Relaxed structures: In2Al4P3As3

Biaxial strain was applied to In2Al4P3As3 in the (0001) plane. Positive strain is tensile. Indices refer to the conventional cell of the ordered crystal (P3m1). The atoms and the rest of the lattice relaxed, so that the only stress is the imposed one.

In2Al4P3As3 (P3m1), relaxed in HSE06:
{"group": "P3m1", "cell": {"a": 4.042, "c": 19.85}, "sites": [["Al", "1a", 0, 0, 0.8401], ["Al", "1b", "1/3", "2/3", 0.9959], ["Al", "1c", "2/3", "1/3", 0.1519], ["Al", "1c", "2/3", "1/3", 0.6754], ["As", "1a", 0, 0, 0.1925], ["As", "1a", 0, 0, 0.7161], ["As", "1b", "1/3", "2/3", 0.378], ["In", "1a", 0, 0, 0.3251], ["In", "1b", "1/3", "2/3", 0.5099], ["P", "1b", "1/3", "2/3", 0.8763], ["P", "1c", "2/3", "1/3", 0.0323], ["P", "1c", "2/3", "1/3", 0.5566]]}

In2Al4P3As3 (P3m1), -2% biaxial strain in the (0001) plane, relaxed in HSE06:
{"group": "P3m1", "cell": {"a": 3.961, "c": 20.065}, "sites": [["Al", "1a", 0, 0, 0.8396], ["Al", "1b", "1/3", "2/3", 0.9953], ["Al", "1c", "2/3", "1/3", 0.151], ["Al", "1c", "2/3", "1/3", 0.6749], ["As", "1a", 0, 0, 0.1931], ["As", "1a", 0, 0, 0.7172], ["As", "1b", "1/3", "2/3", 0.3788], ["In", "1a", 0, 0, 0.3238], ["In", "1b", "1/3", "2/3", 0.5089], ["P", "1b", "1/3", "2/3", 0.877], ["P", "1c", "2/3", "1/3", 0.0328], ["P", "1c", "2/3", "1/3", 0.5576]]}

In2Al4P3As3 (P3m1), -2% biaxial strain in the (0001) plane, relaxed in PBEsol:
{"group": "P3m1", "cell": {"a": 3.953, "c": 20.033}, "sites": [["Al", "1a", 0, 0, 0.8396], ["Al", "1b", "1/3", "2/3", 0.9953], ["Al", "1c", "2/3", "1/3", 0.1511], ["Al", "1c", "2/3", "1/3", 0.6748], ["As", "1a", 0, 0, 0.1933], ["As", "1a", 0, 0, 0.7172], ["As", "1b", "1/3", "2/3", 0.3789], ["In", "1a", 0, 0, 0.3237], ["In", "1b", "1/3", "2/3", 0.5087], ["P", "1b", "1/3", "2/3", 0.877], ["P", "1c", "2/3", "1/3", 0.0328], ["P", "1c", "2/3", "1/3", 0.5575]]}

In2Al4P3As3 (P3m1), -2% biaxial strain in the (0001) plane, relaxed in r2SCAN:
{"group": "P3m1", "cell": {"a": 3.96, "c": 20.073}, "sites": [["Al", "1a", 0, 0, 0.8395], ["Al", "1b", "1/3", "2/3", 0.9952], ["Al", "1c", "2/3", "1/3", 0.1511], ["Al", "1c", "2/3", "1/3", 0.6751], ["As", "1a", 0, 0, 0.1929], ["As", "1a", 0, 0, 0.7172], ["As", "1b", "1/3", "2/3", 0.3788], ["In", "1a", 0, 0, 0.3236], ["In", "1b", "1/3", "2/3", 0.5088], ["P", "1b", "1/3", "2/3", 0.877], ["P", "1c", "2/3", "1/3", 0.0329], ["P", "1c", "2/3", "1/3", 0.5579]]}

In2Al4P3As3 (P3m1), -1% biaxial strain in the (0001) plane, relaxed in HSE06:
{"group": "P3m1", "cell": {"a": 4.001, "c": 19.956}, "sites": [["Al", "1a", 0, 0, 0.8399], ["Al", "1b", "1/3", "2/3", 0.9956], ["Al", "1c", "2/3", "1/3", 0.1515], ["Al", "1c", "2/3", "1/3", 0.6752], ["As", "1a", 0, 0, 0.1928], ["As", "1a", 0, 0, 0.7167], ["As", "1b", "1/3", "2/3", 0.3784], ["In", "1a", 0, 0, 0.3244], ["In", "1b", "1/3", "2/3", 0.5094], ["P", "1b", "1/3", "2/3", 0.8766], ["P", "1c", "2/3", "1/3", 0.0325], ["P", "1c", "2/3", "1/3", 0.5571]]}

In2Al4P3As3 (P3m1), -1% biaxial strain in the (0001) plane, relaxed in PBEsol:
{"group": "P3m1", "cell": {"a": 3.993, "c": 19.916}, "sites": [["Al", "1a", 0, 0, 0.8399], ["Al", "1b", "1/3", "2/3", 0.9957], ["Al", "1c", "2/3", "1/3", 0.1516], ["Al", "1c", "2/3", "1/3", 0.6751], ["As", "1a", 0, 0, 0.1929], ["As", "1a", 0, 0, 0.7167], ["As", "1b", "1/3", "2/3", 0.3785], ["In", "1a", 0, 0, 0.3243], ["In", "1b", "1/3", "2/3", 0.5093], ["P", "1b", "1/3", "2/3", 0.8766], ["P", "1c", "2/3", "1/3", 0.0325], ["P", "1c", "2/3", "1/3", 0.557]]}

In2Al4P3As3 (P3m1), -1% biaxial strain in the (0001) plane, relaxed in r2SCAN:
{"group": "P3m1", "cell": {"a": 4.001, "c": 19.965}, "sites": [["Al", "1a", 0, 0, 0.8397], ["Al", "1b", "1/3", "2/3", 0.9956], ["Al", "1c", "2/3", "1/3", 0.1516], ["Al", "1c", "2/3", "1/3", 0.6753], ["As", "1a", 0, 0, 0.1926], ["As", "1a", 0, 0, 0.7167], ["As", "1b", "1/3", "2/3", 0.3784], ["In", "1a", 0, 0, 0.3243], ["In", "1b", "1/3", "2/3", 0.5093], ["P", "1b", "1/3", "2/3", 0.8766], ["P", "1c", "2/3", "1/3", 0.0326], ["P", "1c", "2/3", "1/3", 0.5573]]}

In2Al4P3As3 (P3m1), +1% biaxial strain in the (0001) plane, relaxed in HSE06:
{"group": "P3m1", "cell": {"a": 4.082, "c": 19.748}, "sites": [["Al", "1a", 0, 0, 0.8403], ["Al", "1b", "1/3", "2/3", 0.9962], ["Al", "1c", "2/3", "1/3", 0.1523], ["Al", "1c", "2/3", "1/3", 0.6756], ["As", "1a", 0, 0, 0.1922], ["As", "1a", 0, 0, 0.7156], ["As", "1b", "1/3", "2/3", 0.3776], ["In", "1a", 0, 0, 0.3257], ["In", "1b", "1/3", "2/3", 0.5104], ["P", "1b", "1/3", "2/3", 0.876], ["P", "1c", "2/3", "1/3", 0.032], ["P", "1c", "2/3", "1/3", 0.5561]]}

In2Al4P3As3 (P3m1), +1% biaxial strain in the (0001) plane, relaxed in PBEsol:
{"group": "P3m1", "cell": {"a": 4.074, "c": 19.691}, "sites": [["Al", "1a", 0, 0, 0.8405], ["Al", "1b", "1/3", "2/3", 0.9964], ["Al", "1c", "2/3", "1/3", 0.1525], ["Al", "1c", "2/3", "1/3", 0.6756], ["As", "1a", 0, 0, 0.1923], ["As", "1a", 0, 0, 0.7156], ["As", "1b", "1/3", "2/3", 0.3776], ["In", "1a", 0, 0, 0.3256], ["In", "1b", "1/3", "2/3", 0.5103], ["P", "1b", "1/3", "2/3", 0.8758], ["P", "1c", "2/3", "1/3", 0.0319], ["P", "1c", "2/3", "1/3", 0.556]]}

In2Al4P3As3 (P3m1), +1% biaxial strain in the (0001) plane, relaxed in r2SCAN:
{"group": "P3m1", "cell": {"a": 4.081, "c": 19.759}, "sites": [["Al", "1a", 0, 0, 0.8401], ["Al", "1b", "1/3", "2/3", 0.9962], ["Al", "1c", "2/3", "1/3", 0.1524], ["Al", "1c", "2/3", "1/3", 0.6757], ["As", "1a", 0, 0, 0.1921], ["As", "1a", 0, 0, 0.7156], ["As", "1b", "1/3", "2/3", 0.3776], ["In", "1a", 0, 0, 0.3256], ["In", "1b", "1/3", "2/3", 0.5103], ["P", "1b", "1/3", "2/3", 0.8759], ["P", "1c", "2/3", "1/3", 0.0321], ["P", "1c", "2/3", "1/3", 0.5563]]}

In2Al4P3As3 (P3m1), +2% biaxial strain in the (0001) plane, relaxed in HSE06:
{"group": "P3m1", "cell": {"a": 4.122, "c": 19.649}, "sites": [["Al", "1a", 0, 0, 0.8405], ["Al", "1b", "1/3", "2/3", 0.9965], ["Al", "1c", "2/3", "1/3", 0.1527], ["Al", "1c", "2/3", "1/3", 0.6757], ["As", "1a", 0, 0, 0.192], ["As", "1a", 0, 0, 0.7152], ["As", "1b", "1/3", "2/3", 0.3772], ["In", "1a", 0, 0, 0.3263], ["In", "1b", "1/3", "2/3", 0.5108], ["P", "1b", "1/3", "2/3", 0.8757], ["P", "1c", "2/3", "1/3", 0.0318], ["P", "1c", "2/3", "1/3", 0.5556]]}

In2Al4P3As3 (P3m1), +2% biaxial strain in the (0001) plane, relaxed in PBEsol:
{"group": "P3m1", "cell": {"a": 4.114, "c": 19.585}, "sites": [["Al", "1a", 0, 0, 0.8407], ["Al", "1b", "1/3", "2/3", 0.9967], ["Al", "1c", "2/3", "1/3", 0.1529], ["Al", "1c", "2/3", "1/3", 0.6758], ["As", "1a", 0, 0, 0.192], ["As", "1a", 0, 0, 0.7151], ["As", "1b", "1/3", "2/3", 0.3772], ["In", "1a", 0, 0, 0.3263], ["In", "1b", "1/3", "2/3", 0.5108], ["P", "1b", "1/3", "2/3", 0.8755], ["P", "1c", "2/3", "1/3", 0.0317], ["P", "1c", "2/3", "1/3", 0.5555]]}

In2Al4P3As3 (P3m1), +2% biaxial strain in the (0001) plane, relaxed in r2SCAN:
{"group": "P3m1", "cell": {"a": 4.122, "c": 19.661}, "sites": [["Al", "1a", 0, 0, 0.8403], ["Al", "1b", "1/3", "2/3", 0.9964], ["Al", "1c", "2/3", "1/3", 0.1529], ["Al", "1c", "2/3", "1/3", 0.6758], ["As", "1a", 0, 0, 0.1919], ["As", "1a", 0, 0, 0.7152], ["As", "1b", "1/3", "2/3", 0.3772], ["In", "1a", 0, 0, 0.3262], ["In", "1b", "1/3", "2/3", 0.5107], ["P", "1b", "1/3", "2/3", 0.8756], ["P", "1c", "2/3", "1/3", 0.032], ["P", "1c", "2/3", "1/3", 0.5558]]}

In2Al4P3As3 (P3m1), +2% biaxial strain in the (0001) plane, other dimensions held, relaxed in HSE06:
{"group": "P3m1", "cell": {"a": 4.122, "c": 19.85}, "sites": [["Al", "1a", 0, 0, 0.8402], ["Al", "1b", "1/3", "2/3", 0.9962], ["Al", "1c", "2/3", "1/3", 0.1525], ["Al", "1c", "2/3", "1/3", 0.6754], ["As", "1a", 0, 0, 0.1923], ["As", "1a", 0, 0, 0.7154], ["As", "1b", "1/3", "2/3", 0.3774], ["In", "1a", 0, 0, 0.3261], ["In", "1b", "1/3", "2/3", 0.5105], ["P", "1b", "1/3", "2/3", 0.876], ["P", "1c", "2/3", "1/3", 0.0321], ["P", "1c", "2/3", "1/3", 0.5559]]}

In2Al4P3As3 (P3m1), +2% biaxial strain in the (0001) plane, other dimensions held, relaxed in PBEsol:
{"group": "P3m1", "cell": {"a": 4.114, "c": 19.802}, "sites": [["Al", "1a", 0, 0, 0.8403], ["Al", "1b", "1/3", "2/3", 0.9964], ["Al", "1c", "2/3", "1/3", 0.1526], ["Al", "1c", "2/3", "1/3", 0.6754], ["As", "1a", 0, 0, 0.1924], ["As", "1a", 0, 0, 0.7154], ["As", "1b", "1/3", "2/3", 0.3774], ["In", "1a", 0, 0, 0.3261], ["In", "1b", "1/3", "2/3", 0.5105], ["P", "1b", "1/3", "2/3", 0.8758], ["P", "1c", "2/3", "1/3", 0.032], ["P", "1c", "2/3", "1/3", 0.5557]]}

In2Al4P3As3 (P3m1), +2% biaxial strain in the (0001) plane, other dimensions held, relaxed in r2SCAN:
{"group": "P3m1", "cell": {"a": 4.122, "c": 19.86}, "sites": [["Al", "1a", 0, 0, 0.84], ["Al", "1b", "1/3", "2/3", 0.9962], ["Al", "1c", "2/3", "1/3", 0.1526], ["Al", "1c", "2/3", "1/3", 0.6755], ["As", "1a", 0, 0, 0.1922], ["As", "1a", 0, 0, 0.7154], ["As", "1b", "1/3", "2/3", 0.3774], ["In", "1a", 0, 0, 0.326], ["In", "1b", "1/3", "2/3", 0.5104], ["P", "1b", "1/3", "2/3", 0.8759], ["P", "1c", "2/3", "1/3", 0.0322], ["P", "1c", "2/3", "1/3", 0.5561]]}
